Relaxed structures: BiSb3SeTe5

Films of BiSb3SeTe5 with (010) faces were cut to different thicknesses. Each has the bulk's composition, and bare surfaces. Indices refer to the conventional cell of the ordered crystal (Cm). The in-plane lattice was held at the bulk's, and all atoms relaxed.

BiSb3SeTe5 (Cm), relaxed in PBE (VASP):
{"group": "Cm", "cell": {"a": 21.494, "b": 4.314, "c": 7.475, "beta": 96.91}, "sites": [["Bi", "2a", 0.4088, 0, 0.7997], ["Sb", "2a", 0.0927, 0, 0.705], ["Sb", "2a", 0.1007, 0.5, 0.1921], ["Sb", "2a", 0.4032, 0.5, 0.3035], ["Se", "2a", 0.1633, 0.5, 0.8896], ["Te", "2a", 0.003, 0, 0.0054], ["Te", "2a", 0.0035, 0.5, 0.4978], ["Te", "2a", 0.1771, 0, 0.3945], ["Te", "2a", 0.3234, 0.5, 0.5996], ["Te", "2a", 0.3243, 0, 0.1128]]}

The (010) surface of BiSb3SeTe5 (Cm), 4.3 Å film, relaxed in PBE (VASP):
20
Lattice="7.4746 -0.0136 0 -2.5439 21.3425 0 0 0 15.1298" pbc="T T F"
Te 6.21 10.574 5.288
Sb 3.256 12.5 5.313
Te 0.971 14.261 5.256
Sb 1.684 8.582 5.784
Te 4.018 6.921 6.054
Se 4.663 14.202 6.654
Sb -0.601 12.764 7.003
Te -0.917 17.832 7.37
Te 2.416 10.789 7.457
Bi 5.42 8.883 7.563
Bi 4.148 19.555 7.567
Te 3.688 0.118 7.673
Te 0.355 7.161 7.76
Sb 0.671 2.092 8.127
Se 5.935 3.531 8.476
Te 2.746 17.592 9.075
Sb 0.413 19.254 9.345
Sb 4.528 1.829 9.817
Te 4.938 21.245 9.842
Te 2.243 3.59 9.873

The (010) surface of BiSb3SeTe5 (Cm), 6.4 Å film, relaxed in PBE (VASP):
30
Lattice="7.4746 -0.0136 0 -2.5439 21.3425 0 0 0 17.2596" pbc="T T F"
Te 3.623 6.991 6.276
Te 5.945 10.519 6.423
Te 3.915 0.159 6.497
Sb 1.277 8.481 6.467
Sb 3.231 12.6 6.645
Te -1.01 17.833 6.582
Bi 4.094 19.362 6.563
Sb 1.1 2.406 6.655
Se 6.443 3.652 6.782
Te 1.155 14.448 7.163
Te 0.199 0.147 8.63
Sb 4.954 1.845 8.63
Te 2.654 3.88 8.63
Te 0.093 6.951 8.63
Bi 4.915 8.483 8.63
Te 2.191 10.466 8.63
Sb -0.598 12.054 8.63
Se 4.566 13.762 8.63
Te 2.647 17.752 8.63
Sb 0.346 19.668 8.63
Te 1.155 14.448 10.097
Se 6.443 3.652 10.478
Sb 1.1 2.406 10.605
Sb 3.231 12.6 10.615
Te -1.01 17.833 10.677
Bi 4.094 19.362 10.697
Te 3.915 0.159 10.763
Sb 1.277 8.481 10.793
Te 5.945 10.519 10.836
Te 3.623 6.991 10.984

The (010) surface of BiSb3SeTe5 (Cm), 8.5 Å film, relaxed in PBE (VASP):
40
Lattice="7.4746 -0.0136 0 -2.5439 21.3425 0 0 0 19.3894" pbc="T T F"
Te 3.899 7.512 4.616
Sb 1.539 9.087 5.066
Te -1.209 11.219 5.117
Sb 3.374 12.989 5.466
Te 1.15 14.813 5.838
Te 0.27 7.184 6.703
Bi 5.214 8.87 6.805
Te 2.443 10.848 7.2
Sb -0.441 12.961 7.244
Se 4.725 14.352 7.202
Se 6.081 3.01 7.27
Sb 0.783 1.504 7.402
Te 1.183 20.902 7.662
Bi 3.973 18.901 8.026
Te -0.97 17.321 8.127
Te 2.28 3.441 8.741
Sb 4.679 1.829 9.132
Te 3.916 6.87 9.162
Sb 1.48 8.505 9.505
Te 6.209 10.5 9.732
Te 4.937 21.172 9.658
Sb 0.208 19.176 9.884
Te 2.644 17.541 10.228
Sb 3.407 12.5 10.257
Te 1.008 14.112 10.649
Te 0.302 6.65 11.263
Bi 5.245 8.23 11.363
Te 2.455 10.231 11.727
Sb -0.489 12.175 11.988
Sb 0.831 2.29 12.146
Se 4.809 13.681 12.119
Te 3.715 0.177 12.189
Se 5.997 3.681 12.187
Bi 3.942 19.541 12.585
Te -1.002 17.855 12.686
Te 2.422 4.142 13.551
Sb 4.646 2.317 13.924
Te 0.063 0.548 14.272
Sb 0.267 19.758 14.324
Te 2.627 18.183 14.773
